Relaxed structures: Sr3AlAs3

In Sr3AlAs3, one Al atom in 4 was replaced by Si, Ga or Hg. All runs used one cell of 28 atoms, in which the atoms and the lattice relaxed.

Sr3AlAs3 (Cmce), relaxed in r2SCAN (VASP):
{"group": "Cmce", "cell": {"a": 19.22, "b": 6.597, "c": 12.743}, "sites": [["Al", "8d", 0.0847, 0, 0], ["As", "8f", 0, 0.2083, 0.1022], ["As", "16g", 0.1584, 0.2039, 0.8801], ["Sr", "8f", 0, 0.1737, 0.349], ["Sr", "16g", 0.1771, 0.1877, 0.6312]]}

Sr3AlAs3 (Cmce), relaxed in PBE (VASP):
{"group": "Cmce", "cell": {"a": 19.324, "b": 6.627, "c": 12.8}, "sites": [["Al", "8d", 0.0848, 0, 0], ["As", "8f", 0, 0.209, 0.103], ["As", "16g", 0.1587, 0.2052, 0.8796], ["Sr", "8f", 0, 0.1747, 0.3496], ["Sr", "16g", 0.1772, 0.1883, 0.6309]]}

Si substituting for Al in Sr3AlAs3 (Cmce), 1 in 4, relaxed in r2SCAN (VASP):
28
Lattice="0 -6.5761 -0.0152 -9.6161 3.288 0.0076 0 -0.0294 -12.7177" pbc="T T T"
As -9.613 1.895 -11.397
As -3.038 -5.268 -11.199
As -6.558 -1.978 -11.192
Sr -3.402 -2.088 -11.069
Sr -6.2 1.2 -11.04
Sr -9.609 -1.172 -10.813
Sr -0.004 -1.164 -8.266
Sr -3.385 -5.363 -8.046
Sr -6.195 -2.078 -8.037
As -3.054 -1.98 -7.867
As -6.568 1.33 -7.872
As -0.061 -4.631 -7.657
Si -1.682 -3.303 -6.366
Al -7.97 -0.015 -6.359
As -0.061 -1.975 -5.076
As -3.054 -4.625 -4.866
As -6.568 -1.359 -4.845
Sr -3.385 -1.243 -4.686
Sr -6.195 2.049 -4.68
Sr -0.004 -5.442 -4.467
Sr -9.609 1.143 -1.904
Sr -3.402 -4.517 -1.664
Sr -6.2 -1.229 -1.678
As -3.038 -1.338 -1.534
As -6.558 1.948 -1.526
As -9.613 -1.924 -1.321
Al -7.978 -3.288 -0.008
Al -1.62 0 0

Si substituting for Al in Sr3AlAs3 (Cmce), 1 in 4, relaxed in PBE (VASP):
28
Lattice="0 -6.6019 -0.0159 -9.6683 3.3009 0.0079 0 -0.0306 -12.7745" pbc="T T T"
As -9.666 1.898 -11.434
As -3.063 -5.281 -11.242
As -6.591 -1.979 -11.234
Sr -3.423 -2.094 -11.122
Sr -6.233 1.207 -11.093
Sr -9.663 -1.185 -10.872
Sr -0.001 -1.176 -8.297
Sr -3.407 -5.38 -8.081
Sr -6.225 -2.083 -8.068
As -3.069 -1.985 -7.906
As -6.595 1.343 -7.915
As -0.065 -4.649 -7.703
Si -1.689 -3.316 -6.395
Al -8.01 -0.015 -6.387
As -0.065 -1.984 -5.088
As -3.069 -4.647 -4.884
As -6.595 -1.374 -4.86
Sr -3.407 -1.252 -4.71
Sr -6.225 2.053 -4.706
Sr -0.001 -5.456 -4.494
Sr -9.663 1.155 -1.903
Sr -3.423 -4.538 -1.668
Sr -6.233 -1.238 -1.682
As -3.063 -1.352 -1.548
As -6.591 1.948 -1.541
As -9.666 -1.929 -1.34
Al -8.02 -3.301 -0.008
Al -1.633 0 0

Ga substituting for Al in Sr3AlAs3 (Cmce), 1 in 4, relaxed in r2SCAN (VASP):
28
Lattice="0 -6.5846 -0.002 -9.623 3.2923 0.001 0 -0.0038 -12.7468" pbc="T T T"
As -9.621 1.922 -11.435
As -3.047 -5.246 -11.218
As -6.572 -1.951 -11.223
Sr -3.41 -2.057 -11.085
Sr -6.213 1.234 -11.069
Sr -9.621 -1.151 -10.828
Sr -0.017 -1.172 -8.279
Sr -6.222 -2.06 -8.052
Sr -3.394 -5.315 -8.032
As -3.066 -1.928 -7.917
As -6.566 1.346 -7.9
As -9.612 -1.368 -7.684
Ga -1.654 -3.294 -6.374
Al -7.973 -0.002 -6.373
As -9.612 1.364 -5.063
As -3.066 -4.66 -4.832
As -6.566 -1.35 -4.846
Sr -3.394 -1.273 -4.716
Sr -6.222 2.056 -4.695
Sr -0.017 -5.417 -4.469
Sr -9.621 1.147 -1.918
Sr -3.41 -4.531 -1.663
Sr -6.213 -1.238 -1.678
As -3.047 -1.342 -1.531
As -6.572 1.947 -1.524
As -9.621 -1.926 -1.312
Al -7.992 -3.292 -0.001
Al -1.626 0 0

Ga substituting for Al in Sr3AlAs3 (Cmce), 1 in 4, relaxed in PBE (VASP):
28
Lattice="0 -6.6172 -0.0024 -9.6776 3.3086 0.0012 0 -0.0046 -12.8046" pbc="T T T"
As -9.676 1.927 -11.477
As -3.068 -5.265 -11.263
As -6.605 -1.954 -11.268
Sr -3.431 -2.065 -11.14
Sr -6.246 1.243 -11.123
Sr -9.676 -1.163 -10.885
Sr -0.016 -1.182 -8.311
Sr -3.419 -5.342 -8.067
Sr -6.256 -2.068 -8.085
As -3.09 -1.925 -7.963
As -6.599 1.361 -7.943
As -9.662 -1.381 -7.731
Ga -1.667 -3.311 -6.403
Al -8.016 -0.002 -6.402
As -9.662 1.376 -5.074
As -6.599 -1.366 -4.861
As -3.09 -4.697 -4.844
Sr -3.419 -1.28 -4.74
Sr -6.256 2.063 -4.72
Sr -0.016 -5.44 -4.496
Sr -9.676 1.159 -1.919
Sr -3.431 -4.557 -1.667
Sr -6.246 -1.247 -1.682
As -3.068 -1.357 -1.544
As -6.605 1.949 -1.536
As -9.676 -1.931 -1.328
Al -8.035 -3.309 -0.001
Al -1.636 0 0

Hg substituting for Al in Sr3AlAs3 (Cmce), 1 in 4, relaxed in r2SCAN (VASP):
28
Lattice="0 -6.5827 0.0033 -9.7106 3.2914 -0.0017 0 0.0064 -12.8156" pbc="T T T"
As 0 -1.342 -11.486
As -3.068 -5.223 -11.285
As -6.629 -1.93 -11.319
Sr -3.459 -2.021 -11.175
Sr -6.264 1.256 -11.13
Sr -9.698 -1.153 -10.898
Sr -0.025 -1.211 -8.302
Sr -3.454 -5.263 -8.082
Sr -6.324 -2.039 -8.13
As -3.19 -1.812 -8.057
As -6.617 1.364 -7.952
As -9.54 -1.424 -7.784
Hg -1.706 -3.288 -6.406
Al -8.008 0.003 -6.408
As -9.54 1.43 -5.032
As -6.617 -1.358 -4.864
As -3.19 -4.764 -4.755
Sr -3.454 -1.313 -4.73
Sr -6.324 2.045 -4.685
Sr -0.025 -5.365 -4.511
Sr -9.698 1.159 -1.917
Sr -6.264 -1.25 -1.685
Sr -3.459 -4.556 -1.637
As -3.068 -1.353 -1.527
As -6.629 1.937 -1.496
As 0 -5.234 -1.326
Al -8.07 -3.291 0.002
Al -1.627 0 0

Hg substituting for Al in Sr3AlAs3 (Cmce), 1 in 4, relaxed in PBE (VASP):
28
Lattice="0 -6.6143 0.0035 -9.7665 3.3072 -0.0017 0 0.0066 -12.8722" pbc="T T T"
As -0.001 -1.352 -11.526
As -6.663 -1.932 -11.363
As -3.09 -5.239 -11.328
Sr -3.481 -2.027 -11.228
Sr -6.298 1.267 -11.185
Sr -9.754 -1.164 -10.954
Sr -0.022 -1.219 -8.334
Sr -6.358 -2.043 -8.163
Sr -3.482 -5.289 -8.117
As -3.212 -1.811 -8.1
As -6.653 1.379 -7.995
As -9.59 -1.436 -7.83
Hg -1.712 -3.304 -6.434
Al -8.054 0.003 -6.436
As -9.59 1.443 -5.043
As -6.653 -1.372 -4.877
As -3.212 -4.797 -4.769
Sr -3.482 -1.319 -4.752
Sr -6.358 2.05 -4.709
Sr -0.022 -5.389 -4.535
Sr -9.754 1.171 -1.918
Sr -6.298 -1.26 -1.687
Sr -3.481 -4.581 -1.641
As -3.09 -1.369 -1.54
As -6.663 1.939 -1.509
As -0.001 -5.256 -1.342
Al -8.116 -3.307 0.002
Al -1.64 0 0
